PbOS (P4/nmm)

This crystal was modelled from ZrOS (P4/nmm) by replacing Zr by Mo, then replacing Mo by Pb.

The geometry is from PBE+D3(BJ) (420 eV cutoff) under symmetry constraints. Values from r2SCAN+rVV10 follow a separate relaxation.

Computing times, on virtual CPUs of a shared Intel Xeon (Granite Rapids) server
Method | k-points | One run
PBE+D3(BJ) | 13×13×5 | 47 s on 1 CPU
r2SCAN+rVV10 | 13×13×5 | 32 s on 1 CPU
One run is the wall time to compute the 6-atom cell from scratch, at fixed geometry with those k-points, plus any analysis of its bands, orbitals and charges, which differs between methods.

A machine-learned potential finds that this structure, once disturbed, distorts and gains at least 427 meV per atom. The density of states is a broadened average over interpolated bands, and can be 20% or more from the value at the Fermi level itself. The formation energy's elemental references include the S8 molecule.

The crystal is tetragonal (P4/nmm). Its primitive cell in POSCAR format:
PbOS
1.0
-3.729 0 0
0 -3.729 0
0 0 7.4981
O S Pb
2 2 2
Direct
0 0 0
0.5 0.5 0
0.5 0 0.6372
0 0.5 0.3628
0 0.5 0.8228
0.5 0 0.1772

Property | Method and value
Formation energy (eV/atom) | PBE+D3(BJ) gives −0.297, r2SCAN+rVV10 gives −0.385
Volume per atom (Å³) | PBE+D3(BJ) gives 17.38, r2SCAN+rVV10 gives 17.25
Density of states at E_F (states/eV per atom) | PBE+D3(BJ) gives 0.75, r2SCAN+rVV10 gives 0.63
Highest phonon at Γ (cm⁻¹) | PBE+D3(BJ) gives 494, r2SCAN+rVV10 gives 523

It has no band gap in PBE+D3(BJ), and the states at the Fermi level are mainly S p.

At 0 K, PBE+D3(BJ) finds it unstable, with imaginary vibration at the zone centre (down to 131i cm⁻¹).